Relaxed structures: Ba2SrO3

A uniaxial stress strained Ba2SrO3 along [010]. Positive strain is tensile. The atoms and the rest of the lattice relaxed, so that the only stress is the imposed one.

Ba2SrO3 (Immm), -3% uniaxial strain along [010], relaxed in r2SCAN:
{"group": "Immm", "cell": {"a": 3.841, "b": 5.255, "c": 11.663}, "sites": [["Ba", "4i", 0, 0, 0.3349], ["O", "2d", 0, 0.5, 0], ["O", "4j", 0, 0.5, 0.3473], ["Sr", "2a", 0, 0, 0]]}

Ba2SrO3 (Immm), -3% uniaxial strain along [010], relaxed in PBEsol:
{"group": "Immm", "cell": {"a": 3.807, "b": 5.207, "c": 11.555}, "sites": [["Ba", "4i", 0, 0, 0.3348], ["O", "2d", 0, 0.5, 0], ["O", "4j", 0, 0.5, 0.3472], ["Sr", "2a", 0, 0, 0]]}

Ba2SrO3 (Immm), -1.5% uniaxial strain along [010], relaxed in r2SCAN:
{"group": "Immm", "cell": {"a": 3.826, "b": 5.336, "c": 11.607}, "sites": [["Ba", "4i", 0, 0, 0.3348], ["O", "2d", 0, 0.5, 0], ["O", "4j", 0, 0.5, 0.3466], ["Sr", "2a", 0, 0, 0]]}

Ba2SrO3 (Immm), -1.5% uniaxial strain along [010], relaxed in PBEsol:
{"group": "Immm", "cell": {"a": 3.793, "b": 5.288, "c": 11.499}, "sites": [["Ba", "4i", 0, 0, 0.3347], ["O", "2d", 0, 0.5, 0], ["O", "4j", 0, 0.5, 0.3463], ["Sr", "2a", 0, 0, 0]]}

Ba2SrO3 (Immm), +1.5% uniaxial strain along [010], relaxed in r2SCAN:
{"group": "Immm", "cell": {"a": 3.8, "b": 5.499, "c": 11.51}, "sites": [["Ba", "4i", 0, 0, 0.3343], ["O", "2d", 0, 0.5, 0], ["O", "4j", 0, 0.5, 0.3455], ["Sr", "2a", 0, 0, 0]]}

Ba2SrO3 (Immm), +1.5% uniaxial strain along [010], relaxed in PBEsol:
{"group": "Immm", "cell": {"a": 3.767, "b": 5.449, "c": 11.403}, "sites": [["Ba", "4i", 0, 0, 0.3343], ["O", "2d", 0, 0.5, 0], ["O", "4j", 0, 0.5, 0.3452], ["Sr", "2a", 0, 0, 0]]}

Ba2SrO3 (Immm), +3% uniaxial strain along [010], relaxed in r2SCAN:
{"group": "Immm", "cell": {"a": 3.788, "b": 5.58, "c": 11.468}, "sites": [["Ba", "4i", 0, 0, 0.3341], ["O", "2d", 0, 0.5, 0], ["O", "4j", 0, 0.5, 0.3451], ["Sr", "2a", 0, 0, 0]]}

Ba2SrO3 (Immm), +3% uniaxial strain along [010], relaxed in PBEsol:
{"group": "Immm", "cell": {"a": 3.755, "b": 5.53, "c": 11.361}, "sites": [["Ba", "4i", 0, 0, 0.334], ["O", "2d", 0, 0.5, 0], ["O", "4j", 0, 0.5, 0.3448], ["Sr", "2a", 0, 0, 0]]}

Ba2SrO3 (Immm), +3% uniaxial strain along [010], other dimensions held, relaxed in r2SCAN:
{"group": "Immm", "cell": {"a": 3.813, "b": 5.58, "c": 11.557}, "sites": [["Ba", "4i", 0, 0, 0.3344], ["O", "2d", 0, 0.5, 0], ["O", "4j", 0, 0.5, 0.3452], ["Sr", "2a", 0, 0, 0]]}

Ba2SrO3 (Immm), +3% uniaxial strain along [010], other dimensions held, relaxed in PBEsol:
{"group": "Immm", "cell": {"a": 3.78, "b": 5.53, "c": 11.449}, "sites": [["Ba", "4i", 0, 0, 0.3344], ["O", "2d", 0, 0.5, 0], ["O", "4j", 0, 0.5, 0.3448], ["Sr", "2a", 0, 0, 0]]}
